Mg3PH3 (Pm-3m)

The starting structure is that of Mg3NF3 (Pm-3m), with F replaced by H and N replaced by P.

How was it computed?
The geometry is from PBEsol (VASP, 520 eV cutoff) under symmetry constraints. Single-point runs followed with G0W0@PBE (VASP). Values from the machine-learned potential PET-OMat-S follow a separate relaxation.

A machine-learned potential finds that this structure, once disturbed, distorts and gains at least 126 meV per atom. The G0W0@PBE gap is rough, as its k-mesh is coarse. The formation energy's elemental references include orthorhombic P.

Where are the atoms?
The crystal is cubic (Pm-3m). Its primitive cell in JSON:
{"lattice_angstrom": [[4.7874, 0.0, 0.0], [0.0, 4.7874, 0.0], [0.0, 0.0, 4.7874]], "species": ["H", "H", "H", "Mg", "Mg", "Mg", "P"], "fractional": [[0.0, 0.5, 0.0], [0.0, 0.0, 0.5], [0.5, 0.0, 0.0], [0.5, 0.0, 0.5], [0.5, 0.5, 0.0], [0.0, 0.5, 0.5], [0.5, 0.5, 0.5]]}

What is known of its stability?
At 0 K, PBEsol finds it unstable, with imaginary vibration at the zone centre (down to 253i cm⁻¹).

What does the calculation predict?
Property | Method and value
Band gap (eV) | PBEsol gives 2.20, G0W0@PBE gives 3.46
Formation energy (eV/atom) | PBEsol gives −0.140, PET-OMat-S gives −0.137
Volume per atom (Å³) | PBEsol gives 15.68, PET-OMat-S gives 16.02
Bulk modulus (GPa) | PBEsol gives 54, PET-OMat-S gives 53

In PBEsol the gap is indirect; the valence edge is mainly P p and H s; the conduction edge is mainly Mg s and P s. GLLB-SC in the program GPAW has no result, as it failed a test of convergence.

Computing times, on virtual CPUs of a shared server
Method | k-points | One run
PBEsol (VASP) | 5×5×5 | not given
HSE06@PBE (GPAW) | 3×3×3 | 33 s on 2 CPUs
G0W0@PBE (VASP) | 2×2×2 | not given
PET-OMat-S | n/a | under 1 s on 1 CPU
One run is the wall time to compute the 7-atom cell from scratch, at fixed geometry with those k-points, plus any analysis of its bands, orbitals and charges, which differs between methods.